Relaxed structures: Sc2GaAlN4

Hydrostatic pressure was applied to Sc2GaAlN4. The atoms and the lattice relaxed at each pressure.

Sc2GaAlN4 (R3m), relaxed in LDA (CP2K):
{"group": "R3m", "cell": {"a": 3.034, "c": 29.473}, "sites": [["Al", "3a", 0, 0, 0.0014], ["Ga", "3a", 0, 0, 0.7482], ["N", "3a", 0, 0, 0.1212], ["N", "3a", 0, 0, 0.3728], ["N", "3a", 0, 0, 0.6301], ["N", "3a", 0, 0, 0.8753], ["Sc", "3a", 0, 0, 0.253], ["Sc", "3a", 0, 0, 0.498]]}

Sc2GaAlN4 (R3m), at 3 GPa, relaxed in PBE (VASP):
{"group": "R3m", "cell": {"a": 3.075, "c": 29.881}, "sites": [["Al", "3a", 0, 0, 0.9984], ["Ga", "3a", 0, 0, 0.252], ["N", "3a", 0, 0, 0.1247], ["N", "3a", 0, 0, 0.3696], ["N", "3a", 0, 0, 0.6274], ["N", "3a", 0, 0, 0.879], ["Sc", "3a", 0, 0, 0.502], ["Sc", "3a", 0, 0, 0.7469]]}

Sc2GaAlN4 (R3m), at 3 GPa, relaxed in LDA (CP2K):
{"group": "R3m", "cell": {"a": 3.022, "c": 29.353}, "sites": [["Al", "3a", 0, 0, 0.9986], ["Ga", "3a", 0, 0, 0.2518], ["N", "3a", 0, 0, 0.1247], ["N", "3a", 0, 0, 0.3698], ["N", "3a", 0, 0, 0.6272], ["N", "3a", 0, 0, 0.8789], ["Sc", "3a", 0, 0, 0.5021], ["Sc", "3a", 0, 0, 0.7469]]}

Sc2GaAlN4 (R3m), at 6 GPa, relaxed in PBE (VASP):
{"group": "R3m", "cell": {"a": 3.061, "c": 29.751}, "sites": [["Al", "3a", 0, 0, 0.9984], ["Ga", "3a", 0, 0, 0.252], ["N", "3a", 0, 0, 0.1247], ["N", "3a", 0, 0, 0.3695], ["N", "3a", 0, 0, 0.6274], ["N", "3a", 0, 0, 0.8791], ["Sc", "3a", 0, 0, 0.5021], ["Sc", "3a", 0, 0, 0.7469]]}

Sc2GaAlN4 (R3m), at 6 GPa, relaxed in LDA (CP2K):
{"group": "R3m", "cell": {"a": 3.01, "c": 29.241}, "sites": [["Al", "3a", 0, 0, 0.0014], ["Ga", "3a", 0, 0, 0.7481], ["N", "3a", 0, 0, 0.1211], ["N", "3a", 0, 0, 0.3728], ["N", "3a", 0, 0, 0.6303], ["N", "3a", 0, 0, 0.8753], ["Sc", "3a", 0, 0, 0.2531], ["Sc", "3a", 0, 0, 0.4979]]}

Sc2GaAlN4 (R3m), at 9 GPa, relaxed in PBE (VASP):
{"group": "R3m", "cell": {"a": 3.048, "c": 29.628}, "sites": [["Al", "3a", 0, 0, 0.0016], ["Ga", "3a", 0, 0, 0.7479], ["N", "3a", 0, 0, 0.1209], ["N", "3a", 0, 0, 0.3726], ["N", "3a", 0, 0, 0.6305], ["N", "3a", 0, 0, 0.8753], ["Sc", "3a", 0, 0, 0.2532], ["Sc", "3a", 0, 0, 0.4979]]}

Sc2GaAlN4 (R3m), at 9 GPa, relaxed in LDA (CP2K):
{"group": "R3m", "cell": {"a": 2.999, "c": 29.132}, "sites": [["Al", "3a", 0, 0, 0.9985], ["Ga", "3a", 0, 0, 0.2519], ["N", "3a", 0, 0, 0.1247], ["N", "3a", 0, 0, 0.3696], ["N", "3a", 0, 0, 0.6272], ["N", "3a", 0, 0, 0.879], ["Sc", "3a", 0, 0, 0.5021], ["Sc", "3a", 0, 0, 0.7469]]}
